Computed properties of CaInClBr2 (Cmcm)

The starting structure is a calculated one, made by putting other elements into a structure from the Materials Project or the Crystallography Open Database and relaxing it with the learned potential PET-OMat.

The geometry is from HSE06 (420 eV cutoff) under symmetry constraints. Single-point runs followed with r2SCAN+SOC. Values from r2SCAN and the machine-learned potential PET-OMAD-S follow a separate relaxation.

Computing times, on virtual CPUs of a shared AMD EPYC server
Method | k-points | One run
HSE06 | 6×6×2 | 54 s on 4 CPUs
r2SCAN | 6×6×2 | 64 s on 1 CPU
r2SCAN+SOC | 6×6×2 | 86 s on 2 CPUs
HISS | 5×5×2 | 75 s on 2 CPUs
PET-OMAD-S | n/a | under 1 s on 1 CPU
One run is the wall time to compute the 10-atom cell from scratch, at fixed geometry with those k-points, plus any analysis of its bands, orbitals and charges, which differs between methods. Semilocal runs correct the energies, forces and stresses of HISS for a coarse k-mesh, and a single run's time leaves them out.

The formation energy's elemental references include the Br2 molecule.

The crystal is orthorhombic (Cmcm). Its primitive cell in POSCAR format:
CaInClBr2
1.0
2.1421 -7.2803 0
2.1421 7.2803 0
0 0 10.3527
Cl Ca Br In
2 2 4 2
Direct
0.0651 0.9349 0.25
0.9349 0.0651 0.75
0 0 0
0 0 0.5
0.6312 0.3688 0.5486
0.3688 0.6312 0.4514
0.3688 0.6312 0.0486
0.6312 0.3688 0.9514
0.7221 0.2779 0.25
0.2779 0.7221 0.75

Ca has 4 Br at 2.91 and 2 Cl at 2.76 Å; In has 6 Br at 3.36 to 3.67 and 2 Cl at 3.13 Å.

Property | HSE06 | r2SCAN | r2SCAN+SOC | PET-OMAD-S
Band gap (eV) | 4.04 | 3.52 | 3.52 | n/a
Formation energy (eV/atom) | −1.755 | −1.889 | n/a | −1.663
Volume per atom (Å³) | 32.29 | 31.39 | n/a | 29.80
Bulk modulus (GPa) | n/a | n/a | n/a | 23
Harmonic-mean electron mass (m_e) | n/a | 2.131 | 1.877 | n/a
Harmonic-mean hole mass (m_e) | n/a | 1.32 | 1.40 | n/a

In HSE06 the gap is indirect. PBEsol in a DFT program disagrees on the harmonic-mean electron mass, giving 0.519 m_e.

At 0 K, PBEsol in a DFT program finds no imaginary vibration at the zone centre.